Crystal record: Ca4AsSeSCl (I-4m2)

This crystal was modelled from Ca4AsS2Cl (I4/mmm) by replacing 50% of the S by Se in an ordered pattern.

Method
r2SCAN: meta-GGA DFT (our DFT code), gave the structure
HSE06: hybrid DFT (VASP), at the r2SCAN geometry
PBEsol: plane-wave DFT (our DFT code), relaxed for itself
MACE-MPA-0: machine-learned potential, relaxed for itself

Computing times, on virtual CPUs of a shared AMD EPYC server
Method | k-points | One run
r2SCAN (our DFT code) | 6×6×6 | 76 s on 1 CPU
PBEsol (our DFT code) | 6×6×6 | 42 s on 1 CPU
mTASK (VASP) | 6×6×6 | not given
r2SCAN+D3(BJ) (our DFT code) | 6×6×6 | 52 s on 1 CPU
HSE06 (VASP) | 3×3×3 | not given
DSH (our DFT code) | 3×3×3 | 98 s on 1 CPU
MACE-MPA-0 | n/a | under 1 s on 1 CPU
One run is the wall time to compute the 8-atom cell from scratch, at fixed geometry with those k-points, plus any analysis of its bands, orbitals and charges, which differs between methods. One run of DSH (our DFT code) leaves out the run for its permittivity.

The formation energy's elemental references include the S8 molecule.

Properties
Property | Method and value
Band gap (eV) | r2SCAN gives 1.77, HSE06 gives 2.27, PBEsol gives 1.25
Formation energy (eV/atom) | r2SCAN gives −2.167, PBEsol gives −1.917, MACE-MPA-0 gives −1.897
Volume per atom (Å³) | r2SCAN gives 25.20, PBEsol gives 24.34, MACE-MPA-0 gives 25.71
Mean static permittivity | r2SCAN gives 12.0
Bulk modulus (GPa) | PBEsol gives 48, MACE-MPA-0 gives 47
Long-wavelength refractive index | r2SCAN gives 2.29
Shear modulus (GPa) | PBEsol gives 33, MACE-MPA-0 gives 31

In r2SCAN the gap is nearly direct; the valence edge is mainly As p; the conduction edge is mainly Ca d. mTASK in the program VASP disagrees on the band gap, giving 2.93 eV.

Stability
At 0 K, r2SCAN finds no imaginary vibration at the zone centre.

Structure
The crystal is tetragonal (I-4m2). Its primitive cell in fractional coordinates:
a, b, c = 7.219, 7.219, 7.219 Å; α, β, γ = 132.33°, 132.33°, 69.7°
Se 0.75 0.25 0.5
S 0.25 0.75 0.5
Cl 0.5 0.5 0
Ca 0.4938 0.9938 0.5
Ca 0.0062 0.5062 0.5
Ca 0.2384 0.2384 0
Ca 0.7616 0.7616 0
As 0 0 0